Relaxed structures: PtAgCuZn

The outermost plane of Ag on both faces of a (110) film of PtAgCuZn was replaced by Pd, Cd or Au. The film has 16 atoms in its cell. They relaxed, at the in-plane lattice that an earlier step gave it.

A (110) film of PtAgCuZn, about 9 Å thick (on the ordered crystal's own axes), relaxed in PBEsol:
16
Lattice="5.3981 0 0 0 4.6991 0 0 0 19.7004" pbc="T T F"
Ag 4.062 0.693 6.358
Zn 5.396 3.053 6.396
Pt 2.547 3.013 6.567
Cu 1.329 0.632 6.663
Zn 0.054 1.457 8.73
Ag 4.163 3.801 8.7
Pt 2.644 1.429 8.753
Cu 1.396 3.784 8.783
Cu 1.396 2.211 10.918
Pt 2.644 4.566 10.947
Ag 4.163 2.194 11.001
Zn 0.054 4.538 10.971
Cu 1.329 0.664 13.037
Pt 2.547 2.982 13.133
Ag 4.062 0.603 13.342
Zn 5.396 2.943 13.304

A (110) film of PtAgCuZn, about 9 Å thick (on the ordered crystal's own axes), relaxed in r2SCAN:
16
Lattice="5.3981 0 0 0 4.6991 0 0 0 19.7004" pbc="T T F"
Ag 4.058 0.678 6.277
Zn 5.391 3.038 6.339
Pt 2.535 2.999 6.528
Cu 1.317 0.621 6.639
Pt 2.65 1.425 8.74
Zn 0.062 1.457 8.719
Ag 4.175 3.8 8.675
Cu 1.404 3.782 8.773
Cu 1.404 2.213 10.927
Ag 4.175 2.195 11.025
Zn 0.062 4.538 10.981
Pt 2.65 4.57 10.96
Cu 1.317 0.676 13.061
Pt 2.535 2.996 13.172
Ag 4.058 0.618 13.424
Zn 5.391 2.957 13.361

A (110) film of PtAgCuZn, about 9 Å thick (on the ordered crystal's own axes), with Pd for the outermost Ag, relaxed in PBEsol:
16
Lattice="5.3981 0 0 0 4.6991 0 0 0 19.9836" pbc="T T F"
Zn 5.37 3.097 6.528
Cu 1.383 0.657 6.742
Pd 4.135 0.751 6.706
Pt 2.561 3.034 6.716
Zn 0.038 1.436 8.835
Pt 2.595 1.427 8.892
Cu 1.372 3.777 8.919
Ag 4.14 3.788 8.877
Cu 1.372 2.218 11.064
Ag 4.14 2.207 11.107
Zn 0.038 4.559 11.149
Pt 2.595 4.568 11.092
Cu 1.383 0.639 13.241
Pd 4.135 0.545 13.278
Pt 2.561 2.961 13.268
Zn 5.37 2.898 13.456

A (110) film of PtAgCuZn, about 9 Å thick (on the ordered crystal's own axes), with Pd for the outermost Ag, relaxed in r2SCAN:
16
Lattice="5.3981 0 0 0 4.6991 0 0 0 19.9836" pbc="T T F"
Zn 5.363 3.107 6.467
Cu 1.389 0.662 6.698
Pd 4.153 0.759 6.664
Pt 2.545 3.036 6.679
Zn 0.038 1.434 8.812
Pt 2.587 1.424 8.878
Cu 1.373 3.776 8.913
Ag 4.145 3.786 8.861
Cu 1.373 2.219 11.071
Ag 4.145 2.21 11.123
Pt 2.587 4.571 11.106
Zn 0.038 4.562 11.172
Pd 4.153 0.537 13.319
Cu 1.389 0.634 13.286
Pt 2.545 2.959 13.304
Zn 5.363 2.889 13.517

A (110) film of PtAgCuZn, about 9 Å thick (on the ordered crystal's own axes), with Cd for the outermost Ag, relaxed in PBEsol:
16
Lattice="5.3981 0 0 0 4.6991 0 0 0 19.9836" pbc="T T F"
Cd 3.954 0.662 6.281
Zn 0.046 3.016 6.546
Pt 2.588 3.006 6.694
Cu 1.248 0.61 6.827
Ag 4.185 3.813 8.832
Pt 2.673 1.418 8.88
Zn 0.078 1.472 8.903
Cu 1.423 3.778 8.917
Cu 1.423 2.217 11.067
Zn 0.078 4.523 11.081
Pt 2.673 4.577 11.104
Ag 4.185 2.182 11.152
Cu 1.248 0.686 13.156
Pt 2.588 2.989 13.289
Zn 0.046 2.979 13.437
Cd 3.954 0.634 13.703

A (110) film of PtAgCuZn, about 9 Å thick (on the ordered crystal's own axes), with Cd for the outermost Ag, relaxed in r2SCAN:
16
Lattice="5.3981 0 0 0 4.6991 0 0 0 19.9836" pbc="T T F"
Cd 3.947 0.646 6.192
Zn 0.043 3 6.49
Pt 2.585 2.989 6.652
Cu 1.237 0.595 6.799
Ag 4.196 3.808 8.812
Pt 2.674 1.412 8.867
Zn 0.084 1.468 8.892
Cu 1.428 3.772 8.903
Cu 1.428 2.223 11.08
Zn 0.084 4.528 11.092
Pt 2.674 4.583 11.116
Ag 4.196 2.187 11.172
Cu 1.237 0.701 13.185
Pt 2.585 3.006 13.332
Zn 0.043 2.995 13.494
Cd 3.947 0.65 13.792

A (110) film of PtAgCuZn, about 9 Å thick (on the ordered crystal's own axes), with Au for the outermost Ag, relaxed in PBEsol:
16
Lattice="5.3981 0 0 0 4.6991 0 0 0 19.9836" pbc="T T F"
Zn 5.395 3.081 6.501
Au 4.117 0.722 6.561
Cu 1.359 0.652 6.746
Pt 2.565 3.031 6.704
Pt 2.598 1.431 8.894
Zn 0.04 1.458 8.852
Cu 1.377 3.781 8.908
Ag 4.141 3.802 8.875
Cu 1.377 2.214 11.075
Ag 4.141 2.193 11.108
Zn 0.04 4.537 11.131
Pt 2.598 4.564 11.089
Cu 1.359 0.644 13.238
Pt 2.565 2.964 13.279
Au 4.117 0.574 13.423
Zn 5.395 2.914 13.482

A (110) film of PtAgCuZn, about 9 Å thick (on the ordered crystal's own axes), with Au for the outermost Ag, relaxed in r2SCAN:
16
Lattice="5.3981 0 0 0 4.6991 0 0 0 19.9836" pbc="T T F"
Zn 5.392 3.076 6.438
Au 4.129 0.716 6.498
Cu 1.362 0.648 6.709
Pt 2.556 3.023 6.667
Zn 0.039 1.457 8.833
Pt 2.592 1.428 8.882
Cu 1.377 3.778 8.896
Ag 4.146 3.802 8.86
Cu 1.377 2.217 11.088
Ag 4.146 2.193 11.123
Pt 2.592 4.567 11.101
Zn 0.039 4.538 11.151
Cu 1.362 0.648 13.275
Pt 2.556 2.972 13.317
Au 4.129 0.58 13.486
Zn 5.392 2.919 13.545
